Relaxed structures: Co4NiPt4Cu

Hydrostatic pressure was applied to Co4NiPt4Cu. The atoms and the lattice relaxed at each pressure.

Co4NiPt4Cu (Cm), at 1.5 GPa, spin-polarized, relaxed in PBEsol:
{"group": "Cm", "cell": {"a": 15.83, "b": 2.647, "c": 6.185, "beta": 104.38}, "sites": [["Co", "2a", 0.2225, 0.5, 0.8403], ["Co", "2a", 0.2856, 0, 0.1703], ["Co", "2a", 0.3783, 0.5, 0.9857], ["Co", "2a", 0.4062, 0.5, 0.3975], ["Cu", "2a", 0.3151, 0, 0.6296], ["Ni", "2a", 0.1215, 0, 0.0189], ["Pt", "2a", 0.0106, 0.5, 0.2136], ["Pt", "2a", 0.0917, 0, 0.599], ["Pt", "2a", 0.1925, 0.5, 0.3747], ["Pt", "2a", 0.4759, 0, 0.7704]]}

Co4NiPt4Cu (Cm), at 1.5 GPa, spin-polarized, relaxed in r2SCAN:
{"group": "Cm", "cell": {"a": 15.973, "b": 2.665, "c": 6.227, "beta": 104.13}, "sites": [["Co", "2a", 0.2219, 0.5, 0.8426], ["Co", "2a", 0.2862, 0, 0.1701], ["Co", "2a", 0.3782, 0.5, 0.9863], ["Co", "2a", 0.4065, 0.5, 0.3952], ["Cu", "2a", 0.3147, 0, 0.6295], ["Ni", "2a", 0.1216, 0, 0.0189], ["Pt", "2a", 0.0115, 0.5, 0.2128], ["Pt", "2a", 0.0918, 0, 0.6009], ["Pt", "2a", 0.1929, 0.5, 0.3761], ["Pt", "2a", 0.4746, 0, 0.7677]]}

Co4NiPt4Cu (Cm), at 3 GPa, spin-polarized, relaxed in PBEsol:
{"group": "Cm", "cell": {"a": 15.795, "b": 2.642, "c": 6.173, "beta": 104.36}, "sites": [["Co", "2a", 0.2225, 0.5, 0.8402], ["Co", "2a", 0.2857, 0, 0.1701], ["Co", "2a", 0.3783, 0.5, 0.9856], ["Co", "2a", 0.4061, 0.5, 0.3977], ["Cu", "2a", 0.3151, 0, 0.6299], ["Ni", "2a", 0.1214, 0, 0.0189], ["Pt", "2a", 0.0106, 0.5, 0.2137], ["Pt", "2a", 0.0918, 0, 0.5989], ["Pt", "2a", 0.1926, 0.5, 0.3746], ["Pt", "2a", 0.476, 0, 0.7704]]}

Co4NiPt4Cu (Cm), at 3 GPa, spin-polarized, relaxed in r2SCAN:
{"group": "Cm", "cell": {"a": 15.936, "b": 2.66, "c": 6.213, "beta": 104.14}, "sites": [["Co", "2a", 0.0937, 0, 0.6046], ["Co", "2a", 0.1218, 0, 0.0138], ["Co", "2a", 0.2138, 0.5, 0.83], ["Co", "2a", 0.278, 0, 0.1576], ["Cu", "2a", 0.1852, 0.5, 0.3703], ["Ni", "2a", 0.3784, 0.5, 0.9811], ["Pt", "2a", 0.0253, 0.5, 0.2322], ["Pt", "2a", 0.307, 0, 0.624], ["Pt", "2a", 0.4082, 0.5, 0.3993], ["Pt", "2a", 0.4886, 0, 0.7871]]}

Co4NiPt4Cu (Cm), at 4.5 GPa, spin-polarized, relaxed in PBEsol:
{"group": "Cm", "cell": {"a": 15.76, "b": 2.638, "c": 6.161, "beta": 104.35}, "sites": [["Co", "2a", 0.2224, 0.5, 0.8401], ["Co", "2a", 0.2857, 0, 0.1698], ["Co", "2a", 0.3783, 0.5, 0.9855], ["Co", "2a", 0.4059, 0.5, 0.3979], ["Cu", "2a", 0.3151, 0, 0.6301], ["Ni", "2a", 0.1214, 0, 0.0189], ["Pt", "2a", 0.0106, 0.5, 0.2138], ["Pt", "2a", 0.0918, 0, 0.5988], ["Pt", "2a", 0.1928, 0.5, 0.3745], ["Pt", "2a", 0.476, 0, 0.7705]]}

Co4NiPt4Cu (Cm), at 4.5 GPa, spin-polarized, relaxed in r2SCAN:
{"group": "Cm", "cell": {"a": 15.899, "b": 2.655, "c": 6.2, "beta": 104.15}, "sites": [["Co", "2a", 0.0938, 0, 0.6044], ["Co", "2a", 0.1219, 0, 0.0139], ["Co", "2a", 0.2138, 0.5, 0.8302], ["Co", "2a", 0.278, 0, 0.1577], ["Cu", "2a", 0.1852, 0.5, 0.3701], ["Ni", "2a", 0.3785, 0.5, 0.9812], ["Pt", "2a", 0.0252, 0.5, 0.232], ["Pt", "2a", 0.3069, 0, 0.6241], ["Pt", "2a", 0.4082, 0.5, 0.3994], ["Pt", "2a", 0.4886, 0, 0.787]]}

Co4NiPt4Cu (Cm), at 6 GPa, spin-polarized, relaxed in PBEsol:
{"group": "Cm", "cell": {"a": 15.726, "b": 2.634, "c": 6.149, "beta": 104.33}, "sites": [["Co", "2a", 0.0942, 0, 0.6018], ["Co", "2a", 0.1217, 0, 0.0146], ["Co", "2a", 0.2142, 0.5, 0.8304], ["Co", "2a", 0.2776, 0, 0.16], ["Cu", "2a", 0.1849, 0.5, 0.3697], ["Ni", "2a", 0.3787, 0.5, 0.9812], ["Pt", "2a", 0.024, 0.5, 0.2294], ["Pt", "2a", 0.3071, 0, 0.6255], ["Pt", "2a", 0.4082, 0.5, 0.4013], ["Pt", "2a", 0.4895, 0, 0.7861]]}

Co4NiPt4Cu (Cm), at 6 GPa, spin-polarized, relaxed in r2SCAN:
{"group": "Cm", "cell": {"a": 15.863, "b": 2.65, "c": 6.187, "beta": 104.15}, "sites": [["Co", "2a", 0.222, 0.5, 0.8422], ["Co", "2a", 0.2863, 0, 0.1697], ["Co", "2a", 0.3781, 0.5, 0.986], ["Co", "2a", 0.406, 0.5, 0.3958], ["Cu", "2a", 0.3148, 0, 0.6301], ["Ni", "2a", 0.1215, 0, 0.0188], ["Pt", "2a", 0.0114, 0.5, 0.2131], ["Pt", "2a", 0.0919, 0, 0.6004], ["Pt", "2a", 0.1932, 0.5, 0.3757], ["Pt", "2a", 0.4749, 0, 0.7681]]}
